Relaxed structures: SiO2

A uniaxial stress strained SiO2 along [110]. Positive strain is tensile. The atoms and the rest of the lattice relaxed, so that the only stress is the imposed one.

SiO2 (P42/mnm), -1.2% uniaxial strain along [110], relaxed in PBEsol (VASP):
{"group": "Cmmm", "cell": {"a": 5.86, "b": 5.926, "c": 2.693}, "sites": [["O", "4g", 0.1947, 0.5, 0], ["O", "4j", 0, 0.1946, 0.5], ["Si", "2a", 0, 0, 0], ["Si", "2c", 0, 0.5, 0.5]]}

SiO2 (P42/mnm), -2.4% uniaxial strain along [110], relaxed in PBEsol (VASP):
{"group": "Cmmm", "cell": {"a": 5.789, "b": 5.922, "c": 2.702}, "sites": [["O", "4g", 0.1952, 0.5, 0], ["O", "4j", 0, 0.1951, 0.5], ["Si", "2a", 0, 0, 0], ["Si", "2c", 0, 0.5, 0.5]]}

SiO2 (P42/mnm), -3.6% uniaxial strain along [110], relaxed in PBEsol (VASP):
{"group": "Cmmm", "cell": {"a": 5.718, "b": 5.918, "c": 2.713}, "sites": [["O", "4g", 0.1956, 0.5, 0], ["O", "4j", 0, 0.1955, 0.5], ["Si", "2a", 0, 0, 0], ["Si", "2c", 0, 0.5, 0.5]]}

SiO2 (P42/mnm), -3.6% uniaxial strain along [110], other dimensions held, relaxed in PBEsol (VASP):
{"group": "Cmmm", "cell": {"a": 5.718, "b": 5.931, "c": 2.683}, "sites": [["O", "4g", 0.1956, 0.5, 0], ["O", "4j", 0, 0.1955, 0.5], ["Si", "2a", 0, 0, 0], ["Si", "2c", 0, 0.5, 0.5]]}
